Monoclinic Ag2Ga2P2BrCl from first principles

Ag2Ga2P2BrCl was built from AgGaPBr (I212121; itself made from AgAlSe2 by substitution) by replacing 50% of the Br by Cl in an ordered pattern.

Method
PBEsol: plane-wave DFT (our DFT code), gave the structure
HSE06@PBE: hybrid DFT (GPAW), at the PBEsol geometry
PET-MAD-S 1.6+D3(BJ): machine-learned potential, relaxed for itself

Computing times, on virtual CPUs of a shared Intel Xeon (Granite Rapids) server
Method | k-points | One run
PBEsol (our DFT code) | 6×6×6 | 3.3 min on 1 CPU
r2SCAN (our DFT code) | 6×6×6 | 3.1 min on 1 CPU
HSE06@PBE (GPAW) | 3×3×3 | not given
PET-MAD-S 1.6+D3(BJ) | n/a | under 1 s on 1 CPU
One run is the wall time to compute the 8-atom cell from scratch, at fixed geometry with those k-points, plus any analysis of its bands, orbitals and charges, which differs between methods.

The formation energy's elemental references include the Br2 molecule and orthorhombic P.

Structure
The crystal is monoclinic, C2 (No. 5), with a = 12.187 Å, b = 6.003 Å, c = 5.908 Å, β = 118.0°. Its sites are P 4c (0.2487, 0.498, 0.732); Ga 4c (0.3447, 0.256, 0.585); Cl 2b (0, 0.941, 1/2); Br 2a (0, 0.554, 0); Ag 4c (0.3404, 0.748, 0.086). Ga has 1 Br at 2.59, 1 Cl at 2.44 and 2 P at 2.28 Å; Ag has 1 Br at 2.89, 1 Cl at 2.95 and 2 P at 2.38 Å.

Stability
At 0 K, PBEsol finds a vibration that is very soft or unstable.

Properties
Property | Method and value
Band gap (eV) | PBEsol gives 0.96, HSE06@PBE gives 1.93
Formation energy (eV/atom) | PBEsol gives −0.281, PET-MAD-S 1.6+D3(BJ) gives −0.393
Volume per atom (Å³) | PBEsol gives 23.86, PET-MAD-S 1.6+D3(BJ) gives 24.02
Bulk modulus (GPa) | PBEsol gives 36, PET-MAD-S 1.6+D3(BJ) gives 39
Harmonic-mean electron mass (m_e) | PBEsol gives 0.147
Harmonic-mean hole mass (m_e) | PBEsol gives 0.33

In PBEsol the gap is direct.